Relaxed structures: Sn5Ge10Si

In Sn5Ge10Si, every Si atom was replaced by C or Pb. Each began in the structure of Sn5Ge10Si, and the atoms and the lattice relaxed within its symmetry.

Sn5Ge10Si (P3m1), relaxed in SG4 (VASP):
{"group": "P3m1", "cell": {"a": 4.163, "c": 27.627}, "sites": [["Ge", "1a", 0, 0, 0.4207], ["Ge", "1a", 0, 0, 0.825], ["Ge", "1b", "1/3", "2/3", 0.2189], ["Ge", "1b", "1/3", "2/3", 0.308], ["Ge", "1b", "1/3", "2/3", 0.4479], ["Ge", "1b", "1/3", "2/3", 0.5367], ["Ge", "1b", "1/3", "2/3", 0.9556], ["Ge", "1c", "2/3", "1/3", 0.1922], ["Ge", "1c", "2/3", "1/3", 0.5639], ["Ge", "1c", "2/3", "1/3", 0.6534], ["Si", "1a", 0, 0, 0.3329], ["Sn", "1a", 0, 0, 0.9205], ["Sn", "1b", "1/3", "2/3", 0.0497], ["Sn", "1b", "1/3", "2/3", 0.6883], ["Sn", "1b", "1/3", "2/3", 0.7899], ["Sn", "1c", "2/3", "1/3", 0.0965]]}

Sn5Ge10C (P3m1), unstable to distortion according to a learned potential, relaxed in PBEsol (GPAW):
{"group": "P3m1", "cell": {"a": 4.105, "c": 27.348}, "sites": [["C", "1a", 0, 0, 0.3351], ["Ge", "1a", 0, 0, 0.4089], ["Ge", "1a", 0, 0, 0.8251], ["Ge", "1b", "1/3", "2/3", 0.2277], ["Ge", "1b", "1/3", "2/3", 0.3182], ["Ge", "1b", "1/3", "2/3", 0.4393], ["Ge", "1b", "1/3", "2/3", 0.529], ["Ge", "1b", "1/3", "2/3", 0.9584], ["Ge", "1c", "2/3", "1/3", 0.1994], ["Ge", "1c", "2/3", "1/3", 0.5584], ["Ge", "1c", "2/3", "1/3", 0.6487], ["Sn", "1a", 0, 0, 0.9217], ["Sn", "1b", "1/3", "2/3", 0.0534], ["Sn", "1b", "1/3", "2/3", 0.6859], ["Sn", "1b", "1/3", "2/3", 0.7884], ["Sn", "1c", "2/3", "1/3", 0.1024]]}

Sn5Ge10C (P3m1), unstable to distortion according to a learned potential, relaxed in SG4 (VASP):
{"group": "P3m1", "cell": {"a": 4.088, "c": 27.335}, "sites": [["C", "1a", 0, 0, 0.3353], ["Ge", "1a", 0, 0, 0.4086], ["Ge", "1a", 0, 0, 0.8249], ["Ge", "1b", "1/3", "2/3", 0.229], ["Ge", "1b", "1/3", "2/3", 0.3194], ["Ge", "1b", "1/3", "2/3", 0.439], ["Ge", "1b", "1/3", "2/3", 0.5283], ["Ge", "1b", "1/3", "2/3", 0.9584], ["Ge", "1c", "2/3", "1/3", 0.201], ["Ge", "1c", "2/3", "1/3", 0.5575], ["Ge", "1c", "2/3", "1/3", 0.6475], ["Sn", "1a", 0, 0, 0.9213], ["Sn", "1b", "1/3", "2/3", 0.0532], ["Sn", "1b", "1/3", "2/3", 0.6852], ["Sn", "1b", "1/3", "2/3", 0.7876], ["Sn", "1c", "2/3", "1/3", 0.1039]]}

Sn5Ge10Pb (P3m1), relaxed in PBEsol (GPAW):
{"group": "P3m1", "cell": {"a": 4.245, "c": 28.135}, "sites": [["Ge", "1a", 0, 0, 0.4307], ["Ge", "1a", 0, 0, 0.8252], ["Ge", "1b", "1/3", "2/3", 0.2092], ["Ge", "1b", "1/3", "2/3", 0.2962], ["Ge", "1b", "1/3", "2/3", 0.4568], ["Ge", "1b", "1/3", "2/3", 0.5445], ["Ge", "1b", "1/3", "2/3", 0.9526], ["Ge", "1c", "2/3", "1/3", 0.1831], ["Ge", "1c", "2/3", "1/3", 0.5709], ["Ge", "1c", "2/3", "1/3", 0.6596], ["Pb", "1a", 0, 0, 0.3332], ["Sn", "1a", 0, 0, 0.9195], ["Sn", "1b", "1/3", "2/3", 0.0453], ["Sn", "1b", "1/3", "2/3", 0.6923], ["Sn", "1b", "1/3", "2/3", 0.7923], ["Sn", "1c", "2/3", "1/3", 0.0887]]}

Sn5Ge10Pb (P3m1), relaxed in SG4 (VASP):
{"group": "P3m1", "cell": {"a": 4.233, "c": 28.106}, "sites": [["Ge", "1a", 0, 0, 0.4312], ["Ge", "1a", 0, 0, 0.825], ["Ge", "1b", "1/3", "2/3", 0.2094], ["Ge", "1b", "1/3", "2/3", 0.2961], ["Ge", "1b", "1/3", "2/3", 0.4569], ["Ge", "1b", "1/3", "2/3", 0.5444], ["Ge", "1b", "1/3", "2/3", 0.9525], ["Ge", "1c", "2/3", "1/3", 0.1838], ["Ge", "1c", "2/3", "1/3", 0.5705], ["Ge", "1c", "2/3", "1/3", 0.6589], ["Pb", "1a", 0, 0, 0.3336], ["Sn", "1a", 0, 0, 0.9193], ["Sn", "1b", "1/3", "2/3", 0.0451], ["Sn", "1b", "1/3", "2/3", 0.6919], ["Sn", "1b", "1/3", "2/3", 0.792], ["Sn", "1c", "2/3", "1/3", 0.0893]]}
